Relaxed structures: ScTaO4

Biaxial strain was applied to ScTaO4 in the (001) plane. Positive strain is tensile. Indices refer to the conventional cell of the ordered crystal (Cmmm). On the tetragonal axes of the simpler crystal in which Sc and Ta aren't told apart, (001) is of the type {001}. The atoms and the rest of the lattice relaxed, so that the only stress is the imposed one.

ScTaO4 (Cmmm), -1.2% biaxial strain in the (001) plane, relaxed in PBE (VASP):
{"group": "Cmmm", "cell": {"a": 6.639, "b": 6.857, "c": 3.159}, "sites": [["O", "4h", 0.205, 0, 0.5], ["O", "4i", 0, 0.3133, 0], ["Sc", "2a", 0, 0, 0], ["Ta", "2c", 0, 0.5, 0.5]]}

ScTaO4 (Cmmm), -2.4% biaxial strain in the (001) plane, relaxed in PBE (VASP):
{"group": "Cmmm", "cell": {"a": 6.559, "b": 6.774, "c": 3.184}, "sites": [["O", "4h", 0.2036, 0, 0.5], ["O", "4i", 0, 0.313, 0], ["Sc", "2a", 0, 0, 0], ["Ta", "2c", 0, 0.5, 0.5]]}

ScTaO4 (Cmmm), -3.6% biaxial strain in the (001) plane, relaxed in PBE (VASP):
{"group": "Cmmm", "cell": {"a": 6.478, "b": 6.69, "c": 3.211}, "sites": [["O", "4h", 0.2021, 0, 0.5], ["O", "4i", 0, 0.3128, 0], ["Sc", "2a", 0, 0, 0], ["Ta", "2c", 0, 0.5, 0.5]]}

ScTaO4 (Cmmm), -3.6% biaxial strain in the (001) plane, other dimensions held, relaxed in PBE (VASP):
{"group": "Cmmm", "cell": {"a": 6.478, "b": 6.69, "c": 3.137}, "sites": [["O", "4h", 0.2029, 0, 0.5], ["O", "4i", 0, 0.3111, 0], ["Sc", "2a", 0, 0, 0], ["Ta", "2c", 0, 0.5, 0.5]]}
